HfNi3Ga2 (P63/mmc)

HfNi3Ga2 was built from ScNi3Ga2 (P63/mmc) by replacing Sc by Hf.

The geometry is from r2SCAN (our DFT code, 500 eV cutoff) under symmetry constraints. Values from the hybrid HSE06 (our DFT code), PBEsol (our DFT code) and the machine-learned potential MACE-MPA-0 follow a separate relaxation.

Computing times, on virtual CPUs of a shared AMD EPYC server
Method | k-points | One run
r2SCAN (our DFT code) | 9×9×3 | 61 s on 1 CPU
PBEsol (our DFT code) | 9×9×3 | 36 s on 1 CPU
r2SCAN (our DFT code, second run) | 9×9×3 | 39 s on 1 CPU
MS0 (VASP) | 9×9×3 | not given
HSE12 (our DFT code) | 9×9×3 | 63 s on 8 CPUs
HSE06 (our DFT code) | 9×9×3 | 2.1 min on 8 CPUs
MACE-MPA-0 | n/a | under 1 s on 1 CPU
One run is the wall time to compute the 12-atom cell from scratch, at fixed geometry with those k-points, plus any analysis of its bands, orbitals and charges, which differs between methods.

The properties listed below are for a state with no moment on Ni. HSE06 tends to make a metal's bands too wide and its moments too large, so a GGA is often nearer to measurement. The density of states is a broadened average over interpolated bands, and can be 20% or more from the value at the Fermi level itself.

The crystal is hexagonal (P63/mmc). Its primitive cell in fractional coordinates:
a, b, c = 4.033, 4.033, 11.386 Å; α, β, γ = 90°, 90°, 120°
Hf 0 0 0.25
Hf 0 0 0.75
Ni 0 0 0
Ni 0 0 0.5
Ni 0.3333 0.6667 0.1344
Ni 0.6667 0.3333 0.8656
Ni 0.6667 0.3333 0.6344
Ni 0.3333 0.6667 0.3656
Ga 0.3333 0.6667 0.5829
Ga 0.6667 0.3333 0.4171
Ga 0.6667 0.3333 0.0829
Ga 0.3333 0.6667 0.9171

Property | r2SCAN | HSE06 | PBEsol | MACE-MPA-0
Formation energy (eV/atom) | −0.533 | −0.551 | −0.561 | −0.546
Volume per atom (Å³) | 13.37 | 13.47 | 13.23 | 13.64
Bulk modulus (GPa) | 174 | 168 | 175 | 165
Density of states within 0.4 eV of E_F (states/eV per atom) | 0.56 | 0.46 | 0.60 | n/a
Shear modulus (GPa) | 73 | 65 | 70 | 70
Debye temperature from elasticity (K) | 374 | 355 | 366 | 369
Highest phonon at Γ (cm⁻¹) | n/a | n/a | 253 | 226

It has no band gap in r2SCAN. It has none in HSE12 or HSE06 either.

At 0 K, PBEsol finds no imaginary vibration at the zone centre.